Relaxed structures: SnSi6

The amount of Ga in SnSi6 was varied, by putting it in place of one Si atom (site 7 of 12) in cells of 56 and 14 atoms. In each cell the atoms and the lattice relaxed.

SnSi6 (R3m), relaxed in r2SCAN (our DFT code):
{"group": "R3m", "cell": {"a": 3.96, "c": 68.161}, "sites": [["Si", "3a", 0, 0, 0.0748], ["Si", "3a", 0, 0, 0.1091], ["Si", "3a", 0, 0, 0.2112], ["Si", "3a", 0, 0, 0.3551], ["Si", "3a", 0, 0, 0.499], ["Si", "3a", 0, 0, 0.5337], ["Si", "3a", 0, 0, 0.6429], ["Si", "3a", 0, 0, 0.6775], ["Si", "3a", 0, 0, 0.7867], ["Si", "3a", 0, 0, 0.8214], ["Si", "3a", 0, 0, 0.9309], ["Si", "3a", 0, 0, 0.9653], ["Sn", "3a", 0, 0, 0.2493], ["Sn", "3a", 0, 0, 0.3932]]}

SnSi6 (R3m), relaxed in PBEsol (our DFT code):
{"group": "R3m", "cell": {"a": 3.945, "c": 68.03}, "sites": [["Si", "3a", 0, 0, 0.0346], ["Si", "3a", 0, 0, 0.069], ["Si", "3a", 0, 0, 0.1785], ["Si", "3a", 0, 0, 0.2132], ["Si", "3a", 0, 0, 0.3225], ["Si", "3a", 0, 0, 0.3571], ["Si", "3a", 0, 0, 0.4664], ["Si", "3a", 0, 0, 0.501], ["Si", "3a", 0, 0, 0.645], ["Si", "3a", 0, 0, 0.789], ["Si", "3a", 0, 0, 0.8906], ["Si", "3a", 0, 0, 0.925], ["Sn", "3a", 0, 0, 0.607], ["Sn", "3a", 0, 0, 0.751]]}

SnSi6 (R3m), relaxed in BEEF-vdW (VASP):
{"group": "R3m", "cell": {"a": 3.979, "c": 68.586}, "sites": [["Si", "3a", 0, 0, 0.0347], ["Si", "3a", 0, 0, 0.0689], ["Si", "3a", 0, 0, 0.1786], ["Si", "3a", 0, 0, 0.2132], ["Si", "3a", 0, 0, 0.3226], ["Si", "3a", 0, 0, 0.3571], ["Si", "3a", 0, 0, 0.4665], ["Si", "3a", 0, 0, 0.501], ["Si", "3a", 0, 0, 0.6451], ["Si", "3a", 0, 0, 0.789], ["Si", "3a", 0, 0, 0.8907], ["Si", "3a", 0, 0, 0.925], ["Sn", "3a", 0, 0, 0.6068], ["Sn", "3a", 0, 0, 0.7507]]}

SnSi6 (R3m), relaxed in r2SCAN+rVV10+SOC (our DFT code):
{"group": "R3m", "cell": {"a": 3.951, "c": 68.018}, "sites": [["Si", "3a", 0, 0, 0.0748], ["Si", "3a", 0, 0, 0.1092], ["Si", "3a", 0, 0, 0.2112], ["Si", "3a", 0, 0, 0.3551], ["Si", "3a", 0, 0, 0.499], ["Si", "3a", 0, 0, 0.5337], ["Si", "3a", 0, 0, 0.6429], ["Si", "3a", 0, 0, 0.6775], ["Si", "3a", 0, 0, 0.7867], ["Si", "3a", 0, 0, 0.8214], ["Si", "3a", 0, 0, 0.9309], ["Si", "3a", 0, 0, 0.9653], ["Sn", "3a", 0, 0, 0.2492], ["Sn", "3a", 0, 0, 0.3931]]}

SnSi6 (R3m), relaxed in HSE06 (our DFT code):
{"group": "R3m", "cell": {"a": 3.957, "c": 68.068}, "sites": [["Si", "3a", 0, 0, 0.0747], ["Si", "3a", 0, 0, 0.1091], ["Si", "3a", 0, 0, 0.2112], ["Si", "3a", 0, 0, 0.3551], ["Si", "3a", 0, 0, 0.499], ["Si", "3a", 0, 0, 0.5337], ["Si", "3a", 0, 0, 0.6429], ["Si", "3a", 0, 0, 0.6775], ["Si", "3a", 0, 0, 0.7867], ["Si", "3a", 0, 0, 0.8214], ["Si", "3a", 0, 0, 0.9309], ["Si", "3a", 0, 0, 0.9653], ["Sn", "3a", 0, 0, 0.2493], ["Sn", "3a", 0, 0, 0.3932]]}

Ga substituting for Si (site 7 of 12) in SnSi6 (R3m), 2.08% Ga, relaxed in r2SCAN (our DFT code):
{"group": "R3m", "cell": {"a": 7.907, "c": 68.436}, "sites": [["Ga", "3a", 0, 0, 0.4987], ["Si", "3a", 0, 0, 0.0747], ["Si", "3a", 0, 0, 0.1087], ["Si", "3a", 0, 0, 0.2107], ["Si", "3a", 0, 0, 0.3553], ["Si", "3a", 0, 0, 0.5338], ["Si", "3a", 0, 0, 0.6428], ["Si", "3a", 0, 0, 0.6773], ["Si", "3a", 0, 0, 0.7871], ["Si", "3a", 0, 0, 0.8216], ["Si", "3a", 0, 0, 0.9317], ["Si", "3a", 0, 0, 0.9657], ["Si", "9b", 0.0003, 0.5001, 0.9653], ["Si", "9b", 0.0005, 0.5002, 0.1095], ["Si", "9b", 0.0005, 0.5003, 0.5333], ["Si", "9b", 0.0006, 0.5003, 0.355], ["Si", "9b", 0.0008, 0.5004, 0.211], ["Si", "9b", 0.001, 0.5005, 0.8214], ["Si", "9b", 0.0029, 0.5015, 0.787], ["Si", "9b", 0.1667, 0.3335, 0.2644], ["Si", "9b", 0.1669, 0.3337, 0.4086], ["Si", "9b", 0.1669, 0.3339, 0.0109], ["Si", "9b", 0.167, 0.334, 0.9764], ["Si", "9b", 0.1684, 0.3367, 0.8319], ["Sn", "3a", 0, 0, 0.2487], ["Sn", "3a", 0, 0, 0.3932], ["Sn", "9b", 0.0012, 0.5006, 0.3929], ["Sn", "9b", 0.1679, 0.3357, 0.5822]]}

Ga substituting for Si (site 7 of 12) in SnSi6 (R3m), 2.08% Ga, relaxed in PBEsol (our DFT code):
{"group": "R3m", "cell": {"a": 7.886, "c": 68.257}, "sites": [["Ga", "3a", 0, 0, 0.9987], ["Si", "3a", 0, 0, 0.0337], ["Si", "3a", 0, 0, 0.1428], ["Si", "3a", 0, 0, 0.1773], ["Si", "3a", 0, 0, 0.2871], ["Si", "3a", 0, 0, 0.3217], ["Si", "3a", 0, 0, 0.4317], ["Si", "3a", 0, 0, 0.4658], ["Si", "3a", 0, 0, 0.5747], ["Si", "3a", 0, 0, 0.6088], ["Si", "3a", 0, 0, 0.7106], ["Si", "3a", 0, 0, 0.8553], ["Si", "9b", 0.0003, 0.5002, 0.4653], ["Si", "9b", 0.0006, 0.5003, 0.6097], ["Si", "9b", 0.0006, 0.5003, 0.0333], ["Si", "9b", 0.0007, 0.5003, 0.8549], ["Si", "9b", 0.0008, 0.5004, 0.7109], ["Si", "9b", 0.0008, 0.5004, 0.3215], ["Si", "9b", 0.0032, 0.5016, 0.287], ["Si", "9b", 0.1668, 0.3335, 0.7644], ["Si", "9b", 0.1669, 0.3338, 0.9087], ["Si", "9b", 0.167, 0.334, 0.5109], ["Si", "9b", 0.1671, 0.3342, 0.4764], ["Si", "9b", 0.1684, 0.3368, 0.3319], ["Sn", "3a", 0, 0, 0.7486], ["Sn", "3a", 0, 0, 0.8932], ["Sn", "9b", 0.0014, 0.5007, 0.8928], ["Sn", "9b", 0.168, 0.336, 0.0822]]}

Ga substituting for Si (site 7 of 12) in SnSi6 (R3m), 2.08% Ga, relaxed in BEEF-vdW (VASP):
{"group": "R3m", "cell": {"a": 7.949, "c": 68.888}, "sites": [["Ga", "3a", 0, 0, 0.4986], ["Si", "3a", 0, 0, 0.0749], ["Si", "3a", 0, 0, 0.1088], ["Si", "3a", 0, 0, 0.2105], ["Si", "3a", 0, 0, 0.3551], ["Si", "3a", 0, 0, 0.5338], ["Si", "3a", 0, 0, 0.6428], ["Si", "3a", 0, 0, 0.6772], ["Si", "3a", 0, 0, 0.7872], ["Si", "3a", 0, 0, 0.8216], ["Si", "3a", 0, 0, 0.9319], ["Si", "3a", 0, 0, 0.9658], ["Si", "9b", 0.0003, 0.5001, 0.9653], ["Si", "9b", 0.0005, 0.5002, 0.1097], ["Si", "9b", 0.0005, 0.5002, 0.5331], ["Si", "9b", 0.0006, 0.5003, 0.3548], ["Si", "9b", 0.0007, 0.5003, 0.2108], ["Si", "9b", 0.0024, 0.5012, 0.8213], ["Si", "9b", 0.0032, 0.5016, 0.7871], ["Si", "9b", 0.1667, 0.3335, 0.2645], ["Si", "9b", 0.1669, 0.3338, 0.4089], ["Si", "9b", 0.167, 0.3339, 0.0108], ["Si", "9b", 0.167, 0.334, 0.9764], ["Si", "9b", 0.1684, 0.3368, 0.8319], ["Sn", "3a", 0, 0, 0.2487], ["Sn", "3a", 0, 0, 0.3933], ["Sn", "9b", 0.0013, 0.5006, 0.3929], ["Sn", "9b", 0.168, 0.336, 0.5822]]}

Ga substituting for Si (site 7 of 12) in SnSi6 (R3m), 2.08% Ga, relaxed in r2SCAN+rVV10+SOC (our DFT code):
{"group": "R3m", "cell": {"a": 7.889, "c": 68.29}, "sites": [["Ga", "3a", 0, 0, 0.0012], ["Si", "3a", 0, 0, 0.1447], ["Si", "3a", 0, 0, 0.2893], ["Si", "3a", 0, 0, 0.3913], ["Si", "3a", 0, 0, 0.4253], ["Si", "3a", 0, 0, 0.5343], ["Si", "3a", 0, 0, 0.5683], ["Si", "3a", 0, 0, 0.6784], ["Si", "3a", 0, 0, 0.7129], ["Si", "3a", 0, 0, 0.8227], ["Si", "3a", 0, 0, 0.8572], ["Si", "3a", 0, 0, 0.9662], ["Si", "9b", 0.0002, 0.5001, 0.569], ["Si", "9b", 0.0004, 0.5002, 0.4247], ["Si", "9b", 0.0006, 0.5003, 0.8224], ["Si", "9b", 0.0007, 0.5003, 0.8569], ["Si", "9b", 0.0034, 0.5017, 0.0014], ["Si", "9b", 0.1668, 0.3336, 0.8681], ["Si", "9b", 0.1669, 0.3338, 0.7238], ["Si", "9b", 0.1669, 0.3339, 0.3], ["Si", "9b", 0.167, 0.3339, 0.4783], ["Si", "9b", 0.1671, 0.3341, 0.6223], ["Si", "9b", 0.1671, 0.3342, 0.0119], ["Si", "9b", 0.1681, 0.3362, 0.0463], ["Sn", "3a", 0, 0, 0.1068], ["Sn", "3a", 0, 0, 0.2513], ["Sn", "9b", 0.0024, 0.5012, 0.2511], ["Sn", "9b", 0.1673, 0.3346, 0.4404]]}

Ga substituting for Si (site 7 of 12) in SnSi6 (R3m), 2.08% Ga, relaxed in HSE06 (our DFT code):
{"group": "R3m", "cell": {"a": 7.897, "c": 68.423}, "sites": [["Ga", "3a", 0, 0, 0.4988], ["Si", "3a", 0, 0, 0.0746], ["Si", "3a", 0, 0, 0.1087], ["Si", "3a", 0, 0, 0.2108], ["Si", "3a", 0, 0, 0.3553], ["Si", "3a", 0, 0, 0.5339], ["Si", "3a", 0, 0, 0.6428], ["Si", "3a", 0, 0, 0.6773], ["Si", "3a", 0, 0, 0.7871], ["Si", "3a", 0, 0, 0.8216], ["Si", "3a", 0, 0, 0.9317], ["Si", "3a", 0, 0, 0.9657], ["Si", "9b", 0.0003, 0.5001, 0.9653], ["Si", "9b", 0.0005, 0.5002, 0.1095], ["Si", "9b", 0.0005, 0.5003, 0.5333], ["Si", "9b", 0.0006, 0.5003, 0.2111], ["Si", "9b", 0.0006, 0.5003, 0.355], ["Si", "9b", 0.0018, 0.5009, 0.8214], ["Si", "9b", 0.0031, 0.5016, 0.787], ["Si", "9b", 0.1667, 0.3334, 0.2644], ["Si", "9b", 0.1669, 0.3338, 0.4086], ["Si", "9b", 0.167, 0.3339, 0.0109], ["Si", "9b", 0.167, 0.334, 0.9764], ["Si", "9b", 0.1683, 0.3367, 0.832], ["Sn", "3a", 0, 0, 0.2487], ["Sn", "3a", 0, 0, 0.3932], ["Sn", "9b", 0.0013, 0.5007, 0.3929], ["Sn", "9b", 0.1679, 0.3358, 0.5823]]}

Ga substituting for Si (site 7 of 12) in SnSi6 (R3m), 8.33% Ga, relaxed in r2SCAN (our DFT code):
14
Lattice="-1.9766 3.4217 -0.0002 1.975 3.4208 0 -1.9768 -1.1392 -23.0534" pbc="T T T"
Si -1.978 3.423 -22.305
Si -1.977 1.142 -21.559
Sn -1.977 1.142 -18.962
Si -0.001 2.281 -17.894
Si -0.002 2.281 -15.552
Si -1.977 3.422 -14.788
Si -1.978 3.422 -12.451
Ga -1.976 1.141 -11.576
Si -0.002 4.562 -9.151
Si -0.001 2.281 -8.407
Sn -0.001 2.281 -5.806
Si -1.976 3.421 -4.706
Si -1.977 3.422 -2.367
Si -0.001 4.562 -1.614

Ga substituting for Si (site 7 of 12) in SnSi6 (R3m), 8.33% Ga, relaxed in PBEsol (our DFT code):
14
Lattice="-1.9687 3.4086 -0.0002 1.9676 3.408 0 -1.9688 -1.1353 -23.0286" pbc="T T T"
Si -1.97 3.409 -22.279
Si -1.969 1.137 -21.535
Sn -1.969 1.137 -18.947
Si -0.001 2.273 -17.864
Si -0.001 2.273 -15.526
Si -1.969 3.409 -14.766
Si -1.969 3.409 -12.431
Ga -1.969 1.137 -11.573
Si -0.001 4.545 -9.153
Si 0 2.272 -8.409
Sn -0.001 2.273 -5.814
Si -1.968 3.408 -4.694
Si -1.969 3.409 -2.359
Si -0.001 4.544 -1.608

Ga substituting for Si (site 7 of 12) in SnSi6 (R3m), 8.33% Ga, relaxed in BEEF-vdW (VASP):
14
Lattice="-1.99 3.4418 -0.0006 1.9856 3.4392 0 -1.9904 -1.1436 -23.26" pbc="T T T"
Si -1.994 3.444 -22.51
Si -1.992 1.15 -21.763
Sn -1.993 1.15 -19.136
Si -0.004 2.295 -18.048
Si -0.004 2.295 -15.697
Si -1.992 3.443 -14.933
Si -1.992 3.443 -12.587
Ga -1.988 1.148 -11.686
Si -0.004 4.588 -9.228
Si -0.002 2.294 -8.483
Sn -0.004 2.295 -5.85
Si -1.988 3.441 -4.722
Si -1.991 3.443 -2.375
Si -0.003 4.587 -1.62

Ga substituting for Si (site 7 of 12) in SnSi6 (R3m), 8.33% Ga, relaxed in r2SCAN+rVV10+SOC (our DFT code):
14
Lattice="-1.9713 3.4133 -0.0001 1.9704 3.4128 0 -1.9713 -1.1371 -22.9998" pbc="T T T"
Si -1.972 3.414 -22.252
Si -1.972 1.138 -21.508
Sn -1.972 1.138 -18.919
Si -0.001 2.276 -17.851
Si -0.001 2.276 -15.513
Si -1.972 3.414 -14.751
Si -1.972 3.414 -12.417
Ga -1.971 1.138 -11.55
Si -0.001 4.551 -9.131
Si 0 2.275 -8.39
Sn -0.001 2.276 -5.796
Si -1.971 3.413 -4.697
Si -1.972 3.413 -2.362
Si -0.001 4.551 -1.611
